Relaxed structures: HfCoNiSi2

The Co and Ni atoms of HfCoNiSi2 were arranged in different patterns on the sites that they share. All patterns used one cell of 15 atoms with 6 of these sites, and the atoms and the lattice relaxed.

HfCoNiSi2 (F222), I-4m2 order, spin-polarized, relaxed in PBE (VASP):
{"group": "F222", "cell": {"a": 5.283, "b": 5.286, "c": 9.691}, "sites": [["Co", "4d", 0.25, 0.25, 0.75], ["Hf", "4a", 0, 0, 0], ["Ni", "4c", 0.25, 0.25, 0.25], ["Si", "8g", 0, 0, 0.3806]]}
